Crystal record: GeScGaTe4 (I-4m2)

GeScGaTe4 was built from GeBiSbTe4 (I-4m2; itself made from GeSb2Te4 by substitution) by replacing Bi by Sc, then replacing Sb by Ga.

We optimised the atoms and lattice with plane-wave PBE in VASP, keeping the symmetry. For comparison we relaxed it with the machine-learned potential PET-MAD-S 1.6.

Computing times, on virtual CPUs of a shared server
Method | k-points | One run
PBE (VASP) | 8×8×8 | 3.7 min on 2 CPUs
PET-MAD-S 1.6 | n/a | under 1 s on 1 CPU
One run is the wall time to compute the 7-atom cell from scratch, at fixed geometry with those k-points, plus any analysis of its bands, orbitals and charges, which differs between methods.

A machine-learned potential finds that this structure, once disturbed, distorts and gains at least 32 meV per atom. The density of states is a broadened average over interpolated bands, and can be 20% or more from the value at the Fermi level itself.

The crystal is tetragonal (I-4m2). Its primitive cell in POSCAR format:
GeScGaTe4
1.0
5.9959 0 4.1241
5.9959 0 -4.1241
-5.9959 4.1241 0
Ge Ga Te Sc
1 1 4 1
Direct
0 0 0
0.5 0.5 0
0.4958 0.9958 0.5
0.2482 0.2482 0
0.0042 0.5042 0.5
0.7518 0.7518 0
0.25 0.75 0.5

Property | Method and value
Formation energy (eV/atom) | PBE gives −0.419, PET-MAD-S 1.6 gives −0.505
Volume per atom (Å³) | PBE gives 29.14, PET-MAD-S 1.6 gives 28.64
Density of states at E_F (states/eV per atom) | PBE gives 0.55

It has no band gap in PBE, and the states at the Fermi level are mainly Te p.

At 0 K, PET-MAD-S 1.6 finds it unstable, with imaginary vibration at the zone centre (down to 81i cm⁻¹).